Relaxed structures: SnGeF4

Sheets with different numbers of (001) layers were taken from layered SnGeF4, stacked as in the bulk. Indices refer to the conventional cell of the ordered crystal (P21). Each sheet stands free in vacuum, and its atoms and in-plane lattice relaxed.

SnGeF4 (P21), relaxed in rVV10:
{"group": "P2_1", "cell": {"a": 5.336, "b": 4.604, "c": 8.041, "beta": 90.22}, "sites": [["F", "2a", 0.0431, 0.9269, 0.2925], ["F", "2a", 0.1526, 0.0134, 0.9551], ["F", "2a", 0.3495, 0.4479, 0.4603], ["F", "2a", 0.4775, 0.5594, 0.8099], ["Ge", "2a", 0.2578, 0.7504, 0.1237], ["Sn", "2a", 0.2522, 0.802, 0.6277]]}

A sheet of SnGeF4 (P21), 1 layer, relaxed in rVV10:
12
Lattice="4.5953 0 0 0 5.1573 0 0 0 21.7644" pbc="T T F"
Ge 0.571 1.052 7.544
F 3.378 0.518 7.655
F 0.177 2.836 8.275
F 0.805 0.392 9.364
Sn 3.534 3.862 9.911
F 3.024 1.757 10.681
F 0.726 3.369 11.083
Sn 1.236 1.264 11.853
F 3.103 4.735 12.4
F 2.474 2.291 13.49
F 1.08 4.609 14.11
Ge 2.869 4.074 14.221

A sheet of SnGeF4 (P21), 2 layers, relaxed in rVV10:
24
Lattice="4.6071 0 0 0 5.2608 0 0 0 29.8054" pbc="T T F"
Ge 0.386 1.08 7.533
F 3.22 0.493 7.599
F 4.562 2.838 8.342
F 0.627 0.323 9.3
Sn 3.37 3.965 9.893
F 2.814 1.865 10.637
F 0.464 3.466 11.165
Sn 1.108 1.321 11.876
F 2.84 4.975 12.499
F 2.194 2.468 13.416
Ge 3.639 3.861 13.917
F 0.116 0.749 14.554
F 2.42 4.449 15.251
Ge 1.335 1.337 15.888
F 4.497 2.73 16.39
F 0.536 0.223 17.307
Sn 3.411 3.877 17.93
F 2.767 1.732 18.64
F 0.511 3.333 19.168
Sn 1.066 1.233 19.912
F 2.93 4.875 20.506
F 2.259 2.36 21.463
F 0.917 4.704 22.207
Ge 2.689 4.118 22.272
